Relaxed structures: Nb2Mo2S3Se5

Sheets with different numbers of (100) layers were taken from layered Nb2Mo2S3Se5, stacked as in the bulk. Indices refer to the conventional cell of the ordered crystal (Cm). Each sheet stands free in vacuum, and its atoms and in-plane lattice relaxed.

Nb2Mo2S3Se5 (Cm), relaxed in rVV10:
{"group": "Cm", "cell": {"a": 15.99, "b": 3.384, "c": 11.726, "beta": 127.84}, "sites": [["Mo", "2a", 0.0021, 0, 0.3378], ["Mo", "2a", 0.0033, 0.5, 0.5819], ["Nb", "2a", 0.0059, 0.5, 0.096], ["Nb", "2a", 0.007, 0, 0.8312], ["S", "2a", 0.1214, 0.5, 0.5165], ["S", "2a", 0.1245, 0.5, 0.0247], ["S", "2a", 0.1261, 0, 0.2799], ["Se", "2a", 0.1396, 0, 0.775], ["Se", "2a", 0.3661, 0.5, 0.0597], ["Se", "2a", 0.367, 0, 0.3055], ["Se", "2a", 0.3684, 0.5, 0.5518], ["Se", "2a", 0.3706, 0, 0.8083]]}

Nb2Mo2S3Se5 (Cm), relaxed in r2SCAN+rVV10:
{"group": "Cm", "cell": {"a": 15.907, "b": 3.337, "c": 11.565, "beta": 127.43}, "sites": [["Mo", "2a", 0.0013, 0, 0.3373], ["Mo", "2a", 0.0031, 0.5, 0.5822], ["Nb", "2a", 0.0052, 0.5, 0.0962], ["Nb", "2a", 0.0071, 0, 0.8289], ["S", "2a", 0.1195, 0.5, 0.5149], ["S", "2a", 0.1228, 0.5, 0.0238], ["S", "2a", 0.1242, 0, 0.2789], ["Se", "2a", 0.138, 0, 0.7726], ["Se", "2a", 0.3677, 0.5, 0.0614], ["Se", "2a", 0.3692, 0, 0.308], ["Se", "2a", 0.3702, 0.5, 0.5531], ["Se", "2a", 0.3736, 0, 0.811]]}

A sheet of Nb2Mo2S3Se5 (Cm), 1 layer, relaxed in r2SCAN+D3(BJ):
12
Lattice="3.3365 0 0 0 11.5519 0 0 0 16.453" pbc="T T F"
Se 0 1.984 6.5
Se 1.668 4.832 6.533
Se 0 7.644 6.564
Se 1.668 10.587 6.6
Nb 1.668 1.067 8.246
Mo 0 3.885 8.191
Mo 1.668 6.696 8.24
Nb 0 9.498 8.298
S 0 2.03 9.741
S 1.668 4.784 9.696
S 1.668 10.654 9.739
Se 0 7.576 9.965

A sheet of Nb2Mo2S3Se5 (Cm), 1 layer, relaxed in rVV10:
12
Lattice="3.3786 0 0 0 11.6972 0 0 0 16.453" pbc="T T F"
Se 0 2.005 6.471
Se 1.689 4.892 6.502
Se 0 7.745 6.538
Se 1.689 10.717 6.569
Mo 0 3.933 8.193
Mo 1.689 6.781 8.244
Nb 1.689 1.075 8.25
Nb 0 9.629 8.304
S 1.689 4.844 9.719
S 0 2.052 9.762
S 1.689 10.784 9.762
Se 0 7.676 9.999

A sheet of Nb2Mo2S3Se5 (Cm), 1 layer, relaxed in r2SCAN+rVV10:
12
Lattice="3.3364 0 0 0 11.5537 0 0 0 16.453" pbc="T T F"
Se 0 1.985 6.5
Se 1.668 4.832 6.533
Se 0 7.645 6.563
Se 1.668 10.589 6.6
Nb 1.668 1.068 8.247
Mo 0 3.886 8.191
Mo 1.668 6.697 8.24
Nb 0 9.499 8.297
S 0 2.031 9.742
S 1.668 4.786 9.697
S 1.668 10.655 9.739
Se 0 7.576 9.964

A sheet of Nb2Mo2S3Se5 (Cm), 2 layers, relaxed in r2SCAN+D3(BJ):
24
Lattice="3.3335 0 0 0 11.5484 0 0 0 22.7616" pbc="T T F"
Se 0 1.981 6.518
Se 1.667 4.81 6.554
Se 0 7.628 6.559
Se 1.667 10.589 6.588
Mo 0 3.873 8.22
Mo 1.667 6.686 8.244
Nb 1.667 1.059 8.26
Nb 0 9.5 8.281
S 1.667 4.784 9.714
S 1.667 10.634 9.736
S 0 2.011 9.766
Se 0 7.588 9.941
Se 0 0.004 12.827
Se 1.667 8.704 12.814
Se 1.667 2.819 12.861
Se 0 5.749 12.914
Mo 0 1.868 14.532
Mo 1.667 10.608 14.487
Nb 1.667 4.664 14.602
Nb 0 7.785 14.555
S 1.667 8.757 16.048
S 0 11.507 15.992
S 0 5.821 16.051
Se 1.667 2.741 16.264

A sheet of Nb2Mo2S3Se5 (Cm), 2 layers, relaxed in rVV10:
24
Lattice="3.3801 0 0 0 11.7088 0 0 0 22.7616" pbc="T T F"
Se 0 2.005 6.468
Se 1.69 4.874 6.503
Se 0 7.737 6.517
Se 1.69 10.735 6.53
Nb 1.69 1.066 8.24
Mo 0 3.924 8.204
Mo 1.69 6.774 8.228
Nb 0 9.655 8.261
S 1.69 4.847 9.717
S 1.69 10.776 9.739
S 0 2.03 9.766
Se 0 7.703 9.948
Se 0 0.003 12.817
Se 1.69 8.822 12.812
Se 1.69 2.863 12.852
Se 0 5.827 12.904
Mo 1.69 10.757 14.514
Mo 0 1.895 14.555
Nb 1.69 4.738 14.627
Nb 0 7.887 14.586
S 0 11.67 16.037
S 0 5.895 16.093
S 1.69 8.876 16.092
Se 1.69 2.784 16.317

A sheet of Nb2Mo2S3Se5 (Cm), 2 layers, relaxed in r2SCAN+rVV10:
24
Lattice="3.3362 0 0 0 11.5566 0 0 0 22.7616" pbc="T T F"
Se 0 1.982 6.5
Se 1.668 4.814 6.536
Se 0 7.632 6.542
Se 1.668 10.595 6.571
Nb 1.668 1.058 8.242
Mo 0 3.875 8.202
Mo 1.668 6.69 8.227
Nb 0 9.505 8.263
S 0 2.012 9.749
S 1.668 4.786 9.699
S 1.668 10.64 9.721
Se 0 7.592 9.927
Se 0 0.006 12.843
Se 1.668 8.711 12.828
Se 1.668 2.822 12.877
Se 0 5.754 12.93
Mo 1.668 10.617 14.505
Mo 0 1.871 14.55
Nb 1.668 4.668 14.621
Nb 0 7.792 14.572
S 0 11.517 16.01
S 0 5.827 16.069
S 1.668 8.764 16.066
Se 1.668 2.743 16.281
